Relaxed structures: Ga3As2Sb

In Ga3As2Sb, every As atom was replaced by N or P. Each began in the structure of Ga3As2Sb, and the atoms and the lattice relaxed within its symmetry.

Ga3As2Sb (Cm), relaxed in r2SCAN:
{"group": "Cm", "cell": {"a": 17.921, "b": 4.124, "c": 8.254, "beta": 103.32}, "sites": [["As", "2a", 0.0796, 0, 0.2955], ["As", "2a", 0.253, 0.5, 0.6202], ["As", "2a", 0.4167, 0, 0.4584], ["As", "2a", 0.4167, 0, 0.9588], ["Ga", "2a", 0.1611, 0.5, 0.342], ["Ga", "2a", 0.1727, 0.5, 0.8223], ["Ga", "2a", 0.3345, 0, 0.6645], ["Ga", "2a", 0.3399, 0, 0.1721], ["Ga", "2a", 0.4948, 0.5, 0.4906], ["Ga", "2a", 0.4976, 0.5, 0.0081], ["Sb", "2a", 0.083, 0, 0.7883], ["Sb", "2a", 0.2504, 0.5, 0.1292]]}

Ga3As2Sb (Cm), relaxed in PBEsol:
{"group": "Cm", "cell": {"a": 17.871, "b": 4.117, "c": 8.242, "beta": 103.35}, "sites": [["As", "2a", 0.0797, 0, 0.2956], ["As", "2a", 0.2531, 0.5, 0.6198], ["As", "2a", 0.4167, 0, 0.4585], ["As", "2a", 0.4167, 0, 0.9585], ["Ga", "2a", 0.161, 0.5, 0.3421], ["Ga", "2a", 0.1728, 0.5, 0.8221], ["Ga", "2a", 0.3345, 0, 0.6646], ["Ga", "2a", 0.3399, 0, 0.172], ["Ga", "2a", 0.4948, 0.5, 0.4907], ["Ga", "2a", 0.4976, 0.5, 0.0083], ["Sb", "2a", 0.083, 0, 0.7885], ["Sb", "2a", 0.2502, 0.5, 0.1293]]}

Ga3As2Sb (Cm), relaxed in HSE06:
{"group": "Cm", "cell": {"a": 17.961, "b": 4.132, "c": 8.269, "beta": 103.33}, "sites": [["As", "2a", 0.0798, 0, 0.2954], ["As", "2a", 0.2529, 0.5, 0.6204], ["As", "2a", 0.4167, 0, 0.4584], ["As", "2a", 0.4167, 0, 0.9587], ["Ga", "2a", 0.1612, 0.5, 0.3419], ["Ga", "2a", 0.1725, 0.5, 0.8226], ["Ga", "2a", 0.3344, 0, 0.6646], ["Ga", "2a", 0.3398, 0, 0.1719], ["Ga", "2a", 0.4949, 0.5, 0.4907], ["Ga", "2a", 0.4976, 0.5, 0.0079], ["Sb", "2a", 0.083, 0, 0.7883], ["Sb", "2a", 0.2504, 0.5, 0.1293]]}

Ga3As2Sb (Cm), relaxed in HSE12:
{"group": "Cm", "cell": {"a": 17.923, "b": 4.122, "c": 8.249, "beta": 103.33}, "sites": [["As", "2a", 0.0833, 0.5, 0.0413], ["As", "2a", "1/12", 0.5, 0.5416], ["As", "2a", 0.2471, 0, 0.3796], ["As", "2a", 0.4202, 0.5, 0.7046], ["Ga", "2a", 0.0024, 0, 0.9921], ["Ga", "2a", 0.0051, 0, 0.5093], ["Ga", "2a", 0.1602, 0.5, 0.8281], ["Ga", "2a", 0.1656, 0.5, 0.3354], ["Ga", "2a", 0.3275, 0, 0.1774], ["Ga", "2a", 0.3388, 0, 0.6581], ["Sb", "2a", 0.2496, 0, 0.8707], ["Sb", "2a", 0.417, 0.5, 0.2117]]}

Ga3N2Sb (Cm), relaxed in r2SCAN:
{"group": "Cm", "cell": {"a": 17.239, "b": 3.212, "c": 7.066, "beta": 96.14}, "sites": [["Ga", "2a", 0.0162, 0, 0.9655], ["Ga", "2a", 0.0178, 0, 0.5087], ["Ga", "2a", 0.1429, 0.5, 0.2718], ["Ga", "2a", 0.143, 0.5, 0.7709], ["Ga", "2a", 0.3016, 0, 0.3946], ["Ga", "2a", 0.386, 0, 0.6928], ["N", "2a", 0.0808, 0.5, 0.9987], ["N", "2a", 0.083, 0.5, 0.5183], ["N", "2a", 0.1999, 0, 0.2884], ["N", "2a", 0.4521, 0.5, 0.7214], ["Sb", "2a", 0.264, 0, 0.904], ["Sb", "2a", 0.4128, 0.5, 0.2149]]}

Ga3N2Sb (Cm), relaxed in PBEsol:
{"group": "Cm", "cell": {"a": 17.257, "b": 3.195, "c": 6.983, "beta": 95.58}, "sites": [["Ga", "2a", 0.0164, 0, 0.9662], ["Ga", "2a", 0.0175, 0, 0.5041], ["Ga", "2a", 0.1426, 0.5, 0.2671], ["Ga", "2a", 0.144, 0.5, 0.7673], ["Ga", "2a", 0.3001, 0, 0.4046], ["Ga", "2a", 0.3863, 0, 0.7029], ["N", "2a", 0.081, 0.5, 0.9983], ["N", "2a", 0.0836, 0.5, 0.5119], ["N", "2a", 0.2017, 0, 0.2739], ["N", "2a", 0.4527, 0.5, 0.7209], ["Sb", "2a", 0.2641, 0, 0.9194], ["Sb", "2a", 0.41, 0.5, 0.2134]]}

Ga3N2Sb (Cm), relaxed in HSE06:
{"group": "Cm", "cell": {"a": 17.274, "b": 3.208, "c": 7.056, "beta": 96.16}, "sites": [["Ga", "2a", 0.1134, 0.5, 0.3068], ["Ga", "2a", 0.1993, 0.5, 0.605], ["Ga", "2a", 0.3571, 0, 0.2288], ["Ga", "2a", 0.3572, 0, 0.7286], ["Ga", "2a", 0.4821, 0.5, 0.4914], ["Ga", "2a", 0.4837, 0.5, 0.0347], ["N", "2a", 0.0477, 0, 0.2788], ["N", "2a", 0.3004, 0.5, 0.7127], ["N", "2a", 0.4169, 0, 0.4814], ["N", "2a", 0.4192, 0, 0.0016], ["Sb", "2a", 0.0875, 0, 0.7855], ["Sb", "2a", 0.2355, 0.5, 0.0946]]}

Ga3N2Sb (Cm), relaxed in HSE12:
{"group": "Cm", "cell": {"a": 17.226, "b": 3.201, "c": 7.05, "beta": 96.14}, "sites": [["Ga", "2a", 0.0162, 0, 0.9654], ["Ga", "2a", 0.018, 0, 0.5092], ["Ga", "2a", 0.1427, 0.5, 0.7713], ["Ga", "2a", 0.143, 0.5, 0.2716], ["Ga", "2a", 0.3009, 0, 0.3942], ["Ga", "2a", 0.3867, 0, 0.6921], ["N", "2a", 0.0807, 0.5, 0.9984], ["N", "2a", 0.083, 0.5, 0.5192], ["N", "2a", 0.1997, 0, 0.2885], ["N", "2a", 0.4522, 0.5, 0.7216], ["Sb", "2a", 0.2641, 0, 0.9033], ["Sb", "2a", 0.4129, 0.5, 0.2151]]}

Ga3P2Sb (Cm), relaxed in r2SCAN:
{"group": "Cm", "cell": {"a": 17.504, "b": 4.014, "c": 8.045, "beta": 103.38}, "sites": [["Ga", "2a", 0.1583, 0.5, 0.3461], ["Ga", "2a", 0.1759, 0.5, 0.8163], ["Ga", "2a", 0.335, 0, 0.6627], ["Ga", "2a", 0.3432, 0, 0.1742], ["Ga", "2a", 0.4924, 0.5, 0.4868], ["Ga", "2a", 0.4964, 0.5, 0.0125], ["P", "2a", 0.0778, 0, 0.2979], ["P", "2a", 0.2543, 0.5, 0.6172], ["P", "2a", 0.4168, 0, 0.4583], ["P", "2a", 0.4168, 0, 0.9592], ["Sb", "2a", 0.0829, 0, 0.7877], ["Sb", "2a", 0.2502, 0.5, 0.1311]]}

Ga3P2Sb (Cm), relaxed in PBEsol:
{"group": "Cm", "cell": {"a": 17.454, "b": 4.002, "c": 8.022, "beta": 103.4}, "sites": [["Ga", "2a", 0.1579, 0.5, 0.3464], ["Ga", "2a", 0.1763, 0.5, 0.8157], ["Ga", "2a", 0.3351, 0, 0.6626], ["Ga", "2a", 0.3433, 0, 0.1742], ["Ga", "2a", 0.4923, 0.5, 0.487], ["Ga", "2a", 0.4963, 0.5, 0.0129], ["P", "2a", 0.0777, 0, 0.2982], ["P", "2a", 0.2546, 0.5, 0.6164], ["P", "2a", 0.4167, 0, 0.9587], ["P", "2a", 0.4168, 0, 0.4585], ["Sb", "2a", 0.083, 0, 0.7881], ["Sb", "2a", 0.2499, 0.5, 0.1314]]}

Ga3P2Sb (Cm), relaxed in HSE06:
{"group": "Cm", "cell": {"a": 17.536, "b": 4.021, "c": 8.058, "beta": 103.39}, "sites": [["Ga", "2a", 0.0036, 0, 0.9877], ["Ga", "2a", 0.0075, 0, 0.5133], ["Ga", "2a", 0.1569, 0.5, 0.826], ["Ga", "2a", 0.165, 0.5, 0.3371], ["Ga", "2a", 0.3242, 0, 0.1834], ["Ga", "2a", 0.3416, 0, 0.6539], ["P", "2a", 0.0832, 0.5, 0.0411], ["P", "2a", 0.0833, 0.5, 0.5416], ["P", "2a", 0.2457, 0, 0.3827], ["P", "2a", 0.4221, 0.5, 0.7023], ["Sb", "2a", 0.2498, 0, 0.8687], ["Sb", "2a", 0.4171, 0.5, 0.2123]]}

Ga3P2Sb (Cm), relaxed in HSE12:
{"group": "Cm", "cell": {"a": 17.502, "b": 4.012, "c": 8.042, "beta": 103.39}, "sites": [["Ga", "2a", 0.1584, 0.5, 0.3461], ["Ga", "2a", 0.1758, 0.5, 0.8166], ["Ga", "2a", 0.335, 0, 0.6629], ["Ga", "2a", 0.3431, 0, 0.174], ["Ga", "2a", 0.4925, 0.5, 0.4867], ["Ga", "2a", 0.4964, 0.5, 0.0123], ["P", "2a", 0.0779, 0, 0.2977], ["P", "2a", 0.2543, 0.5, 0.6174], ["P", "2a", 0.4167, 0, 0.4584], ["P", "2a", 0.4168, 0, 0.9589], ["Sb", "2a", 0.0829, 0, 0.7877], ["Sb", "2a", 0.2502, 0.5, 0.1313]]}

Ga3P2Sb (Cm), held on the lattice of Ga3As2Sb, relaxed in r2SCAN:
{"group": "Cm", "cell": {"a": 17.922, "b": 4.124, "c": 8.254, "beta": 103.32}, "sites": [["Ga", "2a", 0.1589, 0.5, 0.3453], ["Ga", "2a", 0.1751, 0.5, 0.8172], ["Ga", "2a", 0.3346, 0, 0.6623], ["Ga", "2a", 0.343, 0, 0.1746], ["Ga", "2a", 0.4929, 0.5, 0.4865], ["Ga", "2a", 0.4965, 0.5, 0.0127], ["P", "2a", 0.0779, 0, 0.2974], ["P", "2a", 0.2535, 0.5, 0.6187], ["P", "2a", 0.4168, 0, 0.4573], ["P", "2a", 0.417, 0, 0.9608], ["Sb", "2a", 0.0829, 0, 0.787], ["Sb", "2a", 0.2509, 0.5, 0.1302]]}

Ga3P2Sb (Cm), held on the lattice of Ga3As2Sb, relaxed in PBEsol:
{"group": "Cm", "cell": {"a": 17.871, "b": 4.117, "c": 8.242, "beta": 103.35}, "sites": [["Ga", "2a", 0.1587, 0.5, 0.3456], ["Ga", "2a", 0.1754, 0.5, 0.8168], ["Ga", "2a", 0.3347, 0, 0.6623], ["Ga", "2a", 0.3432, 0, 0.1746], ["Ga", "2a", 0.4928, 0.5, 0.4865], ["Ga", "2a", 0.4964, 0.5, 0.013], ["P", "2a", 0.0778, 0, 0.2976], ["P", "2a", 0.2537, 0.5, 0.6182], ["P", "2a", 0.4168, 0, 0.4575], ["P", "2a", 0.4169, 0, 0.9605], ["Sb", "2a", 0.0828, 0, 0.7873], ["Sb", "2a", 0.2507, 0.5, 0.1302]]}

Ga3P2Sb (Cm), held on the lattice of Ga3As2Sb, relaxed in HSE06:
{"group": "Cm", "cell": {"a": 17.961, "b": 4.132, "c": 8.269, "beta": 103.33}, "sites": [["Ga", "2a", 0.1591, 0.5, 0.3452], ["Ga", "2a", 0.1749, 0.5, 0.8174], ["Ga", "2a", 0.3346, 0, 0.6625], ["Ga", "2a", 0.3429, 0, 0.1745], ["Ga", "2a", 0.493, 0.5, 0.4865], ["Ga", "2a", 0.4965, 0.5, 0.0124], ["P", "2a", 0.078, 0, 0.2973], ["P", "2a", 0.2535, 0.5, 0.6188], ["P", "2a", 0.4168, 0, 0.4575], ["P", "2a", 0.417, 0, 0.9606], ["Sb", "2a", 0.0829, 0, 0.787], ["Sb", "2a", 0.251, 0.5, 0.1303]]}

Ga3P2Sb (Cm), held on the lattice of Ga3As2Sb, relaxed in HSE12:
{"group": "Cm", "cell": {"a": 17.922, "b": 4.122, "c": 8.249, "beta": 103.33}, "sites": [["Ga", "2a", 0.1591, 0.5, 0.3453], ["Ga", "2a", 0.1749, 0.5, 0.8175], ["Ga", "2a", 0.3346, 0, 0.6626], ["Ga", "2a", 0.3429, 0, 0.1744], ["Ga", "2a", 0.493, 0.5, 0.4865], ["Ga", "2a", 0.4965, 0.5, 0.0123], ["P", "2a", 0.078, 0, 0.2973], ["P", "2a", 0.2535, 0.5, 0.6189], ["P", "2a", 0.4167, 0, 0.4575], ["P", "2a", 0.417, 0, 0.9605], ["Sb", "2a", 0.0829, 0, 0.787], ["Sb", "2a", 0.251, 0.5, 0.1303]]}
